Relaxed structures: AuGaTe2

Films of AuGaTe2 with (11-20) faces were cut to different thicknesses. Each has the bulk's composition, and bare surfaces. Indices refer to the conventional cell of the ordered crystal (R3m). The in-plane lattice was held at the bulk's, and all atoms relaxed.

The (11-20) surface of AuGaTe2 (R3m), 4.5 Å film, relaxed in PBE (VASP):
8
Lattice="7.6458 0.0002 0 -2.6785 7.3661 0 0 0 15.2627" pbc="T T F"
Te 6.182 1.343 5.913
Te 1.203 4.632 6.718
Ga 1.807 7.149 7.242
Au 5.808 3.451 7.449
Au 4.468 7.134 7.814
Ga 3.146 3.466 8.021
Te 2.542 0.949 8.544
Te 4.842 5.026 9.35

The (11-20) surface of AuGaTe2 (R3m), 6.8 Å film, relaxed in PBE (VASP):
12
Lattice="7.6458 0.0002 0 -2.6785 7.3661 0 0 0 17.5253" pbc="T T F"
Te 6.265 0.943 6.117
Te 1.275 4.621 6.538
Au -1.125 3.416 7.05
Ga 1.523 7.183 7.182
Au 6.543 0.326 8.763
Te 2.309 1.017 8.763
Ga 2.628 3.826 8.763
Te 5.029 4.862 8.763
Ga 1.523 7.183 10.343
Au -1.125 3.416 10.475
Te 1.275 4.621 10.987
Te 6.265 0.943 11.409

The (11-20) surface of AuGaTe2 (R3m), 9.1 Å film, relaxed in PBE (VASP):
16
Lattice="7.6458 0.0002 0 -2.6785 7.3661 0 0 0 19.788" pbc="T T F"
Te 6.134 1.284 5.843
Te 1.248 4.622 6.655
Au -1.252 3.543 7.226
Ga 1.728 7.211 7.179
Au 4.372 6.986 7.705
Te 2.488 0.923 8.756
Ga 2.626 3.747 8.778
Te 5.008 4.833 9.096
Te 6.347 1.15 10.692
Ga 3.965 0.064 11.01
Te 1.149 4.606 11.032
Au 5.712 3.303 12.083
Ga 3.067 3.528 12.609
Au -2.591 7.227 12.562
Te 2.587 0.939 13.133
Te 4.794 4.967 13.945
